Orthorhombic Ti4MnCr from first principles

This crystal was modelled from Ti2Cr (I4/mmm) by making a 2 + 2 superlattice of Cr and Mn (110) planes.

Method
The geometry is from r2SCAN (VASP, 500 eV cutoff) under symmetry constraints. Values from PBEsol (VASP) and the machine-learned potential PET-OMat-S follow a separate relaxation.

Computing times, on virtual CPUs of a shared Intel Xeon server
Method | k-points | One run
r2SCAN (VASP) | 8×8×4 | 11 min on 16 CPUs
PBEsol (VASP) | 8×8×4 | 5.7 min on 16 CPUs
v2-sregTM (VASP) | 8×8×4 | 8.6 min on 16 CPUs
r2SCAN+SOC (VASP) | 8×8×4 | 39 min on 16 CPUs
PET-OMat-S | n/a | under 1 s on 1 CPU
One run is the wall time to compute the 12-atom cell from scratch, at fixed geometry with those k-points, plus any analysis of its bands, orbitals and charges, which differs between methods.

r2SCAN tends to overstate a metal's moments. The formation energy's elemental references include antiferromagnetic fcc Mn. The spins were started parallel, and another order may lie lower.

Properties
Property | Method and value
Formation energy (eV/atom) | r2SCAN gives 0.012, PBEsol gives −0.065, PET-OMat-S gives −0.085
Spin moment per atom (μB) | r2SCAN gives 0.33, PBEsol gives 0.10
Volume per atom (Å³) | r2SCAN gives 15.14, PBEsol gives 14.28, PET-OMat-S gives 14.91
Bulk modulus (GPa) | PET-OMat-S gives 125

It has no band gap in r2SCAN, and the states at the Fermi level are mainly Ti d.

Stability
At 0 K, PET-OMat-S finds no imaginary vibration in a supercell of 48 atoms.

Structure
The crystal is orthorhombic (Cmme). Its primitive cell in POSCAR format:
Ti4MnCr
1.0
4.3523 0 0
-2.1761 4.7986 0
0 0 8.6989
Ti Mn Cr
8 2 2
Direct
0.3497 0.6994 0.0077
0.3468 0.6935 0.4845
0.8497 0.6994 0.2423
0.8468 0.6935 0.7655
0.6503 0.3006 0.0077
0.6532 0.3065 0.4845
0.1503 0.3006 0.2423
0.1532 0.3065 0.7655
0 0 0.9998
0.5 0 0.2502
0 0 0.5087
0.5 0 0.7413